Relaxed structures: SnSiGe2

In SnSiGe2, every Si atom was replaced by V, Nb or Pb. Each began in the structure of SnSiGe2, and the atoms and the lattice relaxed within its symmetry.

SnVGe2 (P-4m2), spin-polarized, unstable to distortion according to a learned potential, relaxed in PBEsol (VASP):
{"group": "P-4m2", "cell": {"a": 4.229, "c": 5.653}, "sites": [["Ge", "2g", 0, 0.5, 0.7919], ["Sn", "1c", 0.5, 0.5, 0.5], ["V", "1a", 0, 0, 0]]}

SnNbGe2 (P-4m2), unstable to distortion according to a learned potential, relaxed in PBEsol (VASP):
{"group": "P-4m2", "cell": {"a": 4.198, "c": 6.104}, "sites": [["Ge", "2g", 0, 0.5, 0.7719], ["Nb", "1a", 0, 0, 0], ["Sn", "1c", 0.5, 0.5, 0.5]]}

SnVGe2 (P-4m2), held on the lattice of SnSiGe2, spin-polarized, relaxed in PBEsol (VASP):
{"group": "P-4m2", "cell": {"a": 4.107, "c": 5.837}, "sites": [["Ge", "2g", 0, 0.5, 0.7859], ["Sn", "1c", 0.5, 0.5, 0.5], ["V", "1a", 0, 0, 0]]}
